Relaxed structures: CaLaAuZn

In CaLaAuZn, every Zn atom was replaced by Cu or In. Each began in the structure of CaLaAuZn, and the atoms and the lattice relaxed within its symmetry.

CaLaAuZn (F-43m), relaxed in SOGGA (VASP):
{"group": "F-43m", "cell": {"a": 7.271}, "sites": [["Au", "4c", 0.25, 0.25, 0.25], ["Ca", "4a", 0, 0, 0], ["La", "4b", 0, 0, 0.5], ["Zn", "4d", 0.25, 0.25, 0.75]]}

CaLaAuZn (F-43m), relaxed in vdW-DF-cx (VASP):
{"group": "F-43m", "cell": {"a": 7.309}, "sites": [["Au", "4c", 0.25, 0.25, 0.25], ["Ca", "4a", 0, 0, 0], ["La", "4b", 0, 0, 0.5], ["Zn", "4d", 0.25, 0.25, 0.75]]}

CaLaAuZn (F-43m), relaxed in SCAN (GPAW):
{"group": "F-43m", "cell": {"a": 7.35}, "sites": [["Au", "4c", 0.25, 0.25, 0.25], ["Ca", "4a", 0, 0, 0], ["La", "4b", 0, 0, 0.5], ["Zn", "4d", 0.25, 0.25, 0.75]]}

CaLaAuZn (F-43m), relaxed in AM05 (SIESTA):
{"group": "F-43m", "cell": {"a": 7.262}, "sites": [["Au", "4c", 0.25, 0.25, 0.25], ["Ca", "4a", 0, 0, 0], ["La", "4b", 0, 0, 0.5], ["Zn", "4d", 0.25, 0.25, 0.75]]}

CaLaAuCu (F-43m), relaxed in SOGGA (VASP):
{"group": "F-43m", "cell": {"a": 7.175}, "sites": [["Au", "4c", 0.25, 0.25, 0.25], ["Ca", "4a", 0, 0, 0], ["Cu", "4d", 0.25, 0.25, 0.75], ["La", "4b", 0, 0, 0.5]]}

CaLaAuCu (F-43m), relaxed in SCAN (GPAW):
{"group": "F-43m", "cell": {"a": 7.26}, "sites": [["Au", "4c", 0.25, 0.25, 0.25], ["Ca", "4a", 0, 0, 0], ["Cu", "4d", 0.25, 0.25, 0.75], ["La", "4b", 0, 0, 0.5]]}

CaLaAuIn (F-43m), relaxed in PBEsol (our DFT code):
{"group": "F-43m", "cell": {"a": 7.509}, "sites": [["Au", "4c", 0.25, 0.25, 0.25], ["Ca", "4a", 0, 0, 0], ["In", "4d", 0.25, 0.25, 0.75], ["La", "4b", 0, 0, 0.5]]}

CaLaAuIn (F-43m), relaxed in SOGGA (VASP):
{"group": "F-43m", "cell": {"a": 7.482}, "sites": [["Au", "4c", 0.25, 0.25, 0.25], ["Ca", "4a", 0, 0, 0], ["In", "4d", 0.25, 0.25, 0.75], ["La", "4b", 0, 0, 0.5]]}

CaLaAuIn (F-43m), relaxed in vdW-DF-cx (VASP):
{"group": "F-43m", "cell": {"a": 7.516}, "sites": [["Au", "4c", 0.25, 0.25, 0.25], ["Ca", "4a", 0, 0, 0], ["In", "4d", 0.25, 0.25, 0.75], ["La", "4b", 0, 0, 0.5]]}

CaLaAuIn (F-43m), relaxed in SCAN (GPAW):
{"group": "F-43m", "cell": {"a": 7.56}, "sites": [["Au", "4c", 0.25, 0.25, 0.25], ["Ca", "4a", 0, 0, 0], ["In", "4d", 0.25, 0.25, 0.75], ["La", "4b", 0, 0, 0.5]]}

CaLaAuIn (F-43m), relaxed in HSE06 (our DFT code):
{"group": "F-43m", "cell": {"a": 7.64}, "sites": [["Au", "4c", 0.25, 0.25, 0.25], ["Ca", "4a", 0, 0, 0], ["In", "4d", 0.25, 0.25, 0.75], ["La", "4b", 0, 0, 0.5]]}

CaLaAuIn (F-43m), relaxed in AM05 (SIESTA):
{"group": "F-43m", "cell": {"a": 7.511}, "sites": [["Au", "4c", 0.25, 0.25, 0.25], ["Ca", "4a", 0, 0, 0], ["In", "4d", 0.25, 0.25, 0.75], ["La", "4b", 0, 0, 0.5]]}
